Hexagonal ZrTaAs2 from first principles

This crystal was derived from ZrTiAs2 (P-6m2) by replacing Ti by Ta.

Method
The geometry is from r2SCAN (our DFT code, 500 eV cutoff) under symmetry constraints. Values from the hybrid HSE06 (our DFT code) and PBEsol (our DFT code) follow a separate relaxation.

Computing times, on virtual CPUs of a shared Intel Xeon server
Method | k-points | One run
r2SCAN (our DFT code) | 12×12×3 | 2.1 min on 1 CPU
r2SCAN (VASP) | 12×12×3 | not given
PBEsol (our DFT code) | 12×12×3 | 76 s on 1 CPU
MS-PBEl (VASP) | 12×12×3 | not given
r2SCAN+rVV10 (VASP) | 12×12×3 | not given
HSE06 (our DFT code) | 10×10×3 | 90 s on 8 CPUs
One run is the wall time to compute the 8-atom cell from scratch, at fixed geometry with those k-points, plus any analysis of its bands, orbitals and charges, which differs between methods.

A machine-learned potential finds that this structure, once disturbed, distorts and gains at least 52 meV per atom. HSE06 tends to make a metal's bands too wide and its moments too large, so a GGA is often nearer to measurement. The density of states is a broadened average over interpolated bands, and can be 20% or more from the value at the Fermi level itself.

Properties
Property | r2SCAN | HSE06 | PBEsol
Formation energy (eV/atom) | −0.813 | −0.829 | −0.735
Volume per atom (Å³) | 19.16 | 18.91 | 18.69
Bulk modulus (GPa) | n/a | n/a | 149
Density of states at E_F (states/eV per atom) | 0.49 | 0.40 | 0.51

It has no band gap in r2SCAN, and the states at the Fermi level are mainly Ta d and Zr d. It has none in HSE06 either.

Stability
At 0 K, PBEsol finds no imaginary vibration at the zone centre, though the machine-learned potential PET-OMat-S finds it unstable, with imaginary vibration in a supercell of 32 atoms (down to 84i cm⁻¹).

Structure
The crystal is hexagonal (P-6m2). Its primitive cell in JSON:
{"lattice_angstrom": [[3.7892, 0.0, 0.0], [-1.8946, 3.2815, 0.0], [0.0, 0.0, 12.3257]], "species": ["Ta", "Ta", "As", "As", "As", "As", "Zr", "Zr"], "fractional": [[0.3333, 0.6667, 0.1286], [0.3333, 0.6667, 0.8714], [0.0, 0.0, 0.0], [0.3333, 0.6667, 0.5], [0.6667, 0.3333, 0.2385], [0.6667, 0.3333, 0.7615], [0.0, 0.0, 0.36], [0.0, 0.0, 0.64]]}